Crystal record: Nb3CrCo2B (Fd-3m)

The starting structure is that of Nb3Cr3C (Fd-3m), with the Cr on one of its sites replaced by Co, and C replaced by B.

VASP relaxed the atoms and the lattice in PBE, with PBE PAW potentials (B, Cr_pv, Co, Nb_pv), a 520 eV cutoff, Gaussian smearing of 0.1 eV and 4×4×4 k-points along the computed cell's own vectors. The spins are collinear and spin–orbit coupling is left out, so no moment has an orbital part. An atom's moment is the part within a sphere round it, so the atoms' moments needn't add up to the cell's.

Computing times, on virtual CPUs of a shared Intel Xeon server
Method | k-points | Work | Runs | Total CPU time
PBE (VASP) | 4×4×4 | 1 cell of 28 atoms, relaxed | 4 | 7.5 h
A total includes any relaxation, mostly from another method's geometry, and further runs for band edges, spin states, other properties or references, whose cells and meshes can differ.

The PBE formation energy is against the pure elements, each relaxed by the same method, and has no fitted corrections. In a test on known compounds, such values lay typically 0.05 eV per atom from measured enthalpies, and over 0.18 in one case of ten. It doesn't show whether the crystal is stable against other compounds.

The crystal is cubic (Fd-3m). Its 28-atom cell in fractional coordinates:
a, b, c = 8.145, 8.145, 8.145 Å; α, β, γ = 60°, 60°, 60°
B 0.125 0.125 0.625
B 0.625 0.125 0.125
B 0.125 0.625 0.125
B 0.125 0.125 0.125
Cr 0.625 0.625 0.125
Cr 0.625 0.125 0.625
Cr 0.125 0.625 0.625
Cr 0.625 0.625 0.625
Co 0.7256 0.4248 0.4248
Co 0.4248 0.7256 0.4248
Co 0.8252 0.8252 0.8252
Co 0.8252 0.5244 0.8252
Co 0.8252 0.8252 0.5244
Co 0.5244 0.8252 0.8252
Co 0.4248 0.4248 0.4248
Co 0.4248 0.4248 0.7256
Nb 0.0472 0.0472 0.4528
Nb 0.4528 0.4528 0.0472
Nb 0.2028 0.2028 0.7972
Nb 0.7972 0.2028 0.2028
Nb 0.2028 0.7972 0.7972
Nb 0.7972 0.7972 0.2028
Nb 0.0472 0.4528 0.0472
Nb 0.7972 0.2028 0.7972
Nb 0.4528 0.0472 0.4528
Nb 0.4528 0.0472 0.0472
Nb 0.2028 0.7972 0.2028
Nb 0.0472 0.4528 0.4528

Spin moments in μB, in the same order of atoms:
PBE: 0.00 0.00 0.00 0.00 0.01 0.01 0.01 0.01 0.00 0.00 0.00 0.00 0.00 0.00 0.00 0.00 0.00 0.00 0.00 0.00 0.00 0.00 0.00 0.00 0.00 0.00 0.00 0.00

Property | Method and value
Net spin moment of the 28-atom cell | PBE gives 0.07 μB
Formation energy | PBE gives −0.180 eV/atom
Volume | PBE gives 13.65 Å³ per atom

In PBE the state given has no atom with a moment of 0.1 μB or more, and no gap or one of under 0.1 eV. Its spins started with sizes of 3 μB on Cr and 2.5 μB on Co. The crystal was first relaxed from a start with parallel spins, and two other patterns of signs were then tried at that geometry. Both ended with much the same moments as the first. An order that wasn't tried may lie lower. The relaxation kept the symmetry of the atoms and their starting spins. Any distortions of under 0.02 Å were then averaged out.